Crystal record: MoPtTe4 (P-6m2)

This crystal was modelled from MoReSe4 (P-6m2; itself made from MoS2 by substitution) by replacing Re by Pt, then replacing Se by Te.

Method
Our DFT code relaxed the cell in rVV10, with our DFT code's soft PAW datasets, plane waves to 420 eV, Gaussian smearing of 0.1 eV. A copy was also relaxed with LDA (VASP).

Computing times, on virtual CPUs of a shared Intel Xeon (Granite Rapids) server
Method | k-points | One run
rVV10 (our DFT code) | 12×12×3 | 2.3 min on 1 CPU
LDA (VASP) | 12×12×3 | not given
r2SCAN (our DFT code) | 12×12×3 | 50 s on 1 CPU
One run is the wall time to compute the 6-atom cell from scratch, at fixed geometry with those k-points, plus any analysis of its bands, orbitals and charges, which differs between methods.

The density of states is a broadened average over interpolated bands, and can be 20% or more from the value at the Fermi level itself. rVV10: This metal's shear constants change too much with the k-mesh or smearing to give. The geometry comes from the rVV10 functional, which tends to make lattice constants too large, by up to about 3%.

Structure
The crystal is hexagonal (P-6m2). Its primitive cell in POSCAR format:
MoPtTe4
1.0
3.7085 0 0
-1.8543 3.2117 0
0 0 13.6038
Te Mo Pt
4 1 1
Direct
0.6667 0.3333 0.3724
0.3333 0.6667 0.1312
0.6667 0.3333 0.6276
0.3333 0.6667 0.8688
0.6667 0.3333 0
0.3333 0.6667 0.5

Properties
Property | Method and value
Formation energy (eV/atom) | rVV10 gives −0.077, LDA gives −0.159
Volume per atom (Å³) | rVV10 gives 27.01, LDA gives 24.09
Bulk modulus (GPa) | rVV10 gives 37
Density of states at E_F (states/eV per atom) | rVV10 gives 0.49, LDA gives 0.40
Highest phonon at Γ (cm⁻¹) | rVV10 gives 253

It has no band gap in rVV10, and the states at the Fermi level are mainly Te p and Pt d.

Stability
At 0 K, rVV10 finds no imaginary vibration at the zone centre.